Crystal record: Hg5S2Se3 (I-4m2)

Hg5S2Se3 was derived from Zn5S2Se3 (I-4m2; itself made from ZnSe by substitution) by replacing Zn by Hg.

Method
We optimised the atoms and lattice with plane-wave PBE in Quantum ESPRESSO, keeping the symmetry. For comparison we relaxed it with the machine-learned potential PET-OMat-S and optB86b-vdW (VASP).

Computing times, on virtual CPUs of a shared server
Method | k-points | One run
PBE (Quantum ESPRESSO) | 6×6×6 | 4 min on 4 CPUs
optB86b-vdW (VASP) | 6×6×6 | not given
r2SCAN (VASP) | 6×6×6 | not given
PET-OMat-S | n/a | under 1 s on 1 CPU
One run is the wall time to compute the 10-atom cell from scratch, at fixed geometry with those k-points, plus any analysis of its bands, orbitals and charges, which differs between methods.

The formation energy's elemental references include the S8 molecule.

Structure
{"space_group": "I-4m2 (No. 119)", "abc_angstrom": [4.359, 4.359, 30.739], "angles": [90, 90, 90], "sites": [["S", "4f", 0.5, 0, 0.151], ["Hg", "4e", 0, 0, 0.3961], ["Hg", "4e", 0, 0, 0.1982], ["Hg", "2a", 0, 0, 0], ["Se", "2c", 0, 0.5, 0.25], ["Se", "4f", 0, 0.5, 0.052]]}

Properties
Method | Formation energy (eV/atom) | Volume per atom (Å³) | Bulk modulus (GPa) | Highest TO phonon at Γ (cm⁻¹)
PBE | −0.166 | 29.20 | n/a | n/a
PET-OMat-S | −0.161 | 29.26 | 43 | 222
optB86b-vdW | −0.146 | 28.45 | n/a | n/a

It has no band gap in PBE. The force field Stillinger-Weber disagrees on the highest TO phonon at Γ, giving 338 cm⁻¹.

Stability
At 0 K, PBE in the program VASP finds no imaginary vibration at the zone centre.